Relaxed structures: HfSnS4

One point defect at a time was put into HfSnS4: Hf vacancy; S-on-Hf antisite; S-on-Sn antisite. The perfect cell has 24 atoms. Its lattice was held, and the atoms relaxed.

HfSnS4 (P-3m1), relaxed in rev-vdW-DF2 (VASP):
{"group": "P-3m1", "cell": {"a": 3.648, "c": 11.719}, "sites": [["Hf", "1a", 0, 0, 0], ["S", "2d", "1/3", "2/3", 0.1227], ["S", "2d", "1/3", "2/3", 0.6277], ["Sn", "1b", 0, 0, 0.5]]}

A neutral Hf vacancy in HfSnS4 (P-3m1), 24-atom cell, spin-polarized, relaxed in rev-vdW-DF2 (VASP):
{"group": "P-3m1", "cell": {"a": 7.295, "c": 11.719}, "sites": [["Hf", "3e", 0, 0.5, 0], ["S", "2d", "1/3", "2/3", 0.3705], ["S", "2d", "1/3", "2/3", 0.8749], ["S", "6i", 0.1668, 0.3336, 0.628], ["S", "6i", 0.1687, 0.3374, 0.1178], ["Sn", "1b", 0, 0, 0.5], ["Sn", "3f", 0, 0.5, 0.5]]}

A neutral S-on-Hf antisite in HfSnS4 (P-3m1), 24-atom cell, relaxed in rev-vdW-DF2 (VASP):
24
Lattice="7.2954 0 0 -3.6477 6.318 0 0 0 11.719" pbc="T T T"
Hf -1.912 3.347 0.001
Hf 1.883 3.347 0.001
Hf -0.014 6.29 0.23
S -0.014 2.011 1.319
S 3.633 2.207 1.458
S -1.824 5.298 1.5
S 1.796 5.298 1.5
S 1.806 0.99 4.375
S 5.461 0.99 4.375
S -0.014 4.114 4.36
S 3.633 4.133 4.39
Sn -0.014 6.24 5.848
Sn 1.809 3.083 5.881
Sn 5.458 3.083 5.881
Sn 3.633 6.246 5.873
S -0.014 2.037 7.374
S 3.633 2.002 7.382
S -1.83 5.197 7.36
S 1.801 5.197 7.36
S 3.633 4.12 10.202
S -0.014 4.356 10.324
S 1.666 1.112 10.354
S 5.601 1.112 10.354
S -0.014 0.439 11.562

A neutral S-on-Sn antisite in HfSnS4 (P-3m1), 24-atom cell, relaxed in rev-vdW-DF2 (VASP):
24
Lattice="7.2954 0 0 -3.6477 6.318 0 0 0 11.719" pbc="T T T"
Hf 1.815 3.151 -0.001
Hf 5.463 3.151 -0.001
S -0.009 2.1 1.435
S 3.639 2.097 1.447
S -1.831 5.257 1.434
S 1.814 5.257 1.434
S 1.736 1.017 4.406
S 5.542 1.017 4.406
S -0.009 4.224 4.375
S 3.639 4.281 4.38
Sn 1.825 3.18 5.849
Sn 5.453 3.18 5.849
S -0.009 0.038 5.856
Sn 3.639 0.003 5.873
S -0.009 2.015 7.3
S 3.639 2.117 7.338
S -1.894 5.308 7.324
S 1.876 5.308 7.324
S 1.816 1.046 10.281
S 5.462 1.046 10.281
S -0.009 4.203 10.269
S 3.639 4.203 10.282
Hf -0.009 6.31 11.716
Hf 3.639 6.31 11.717
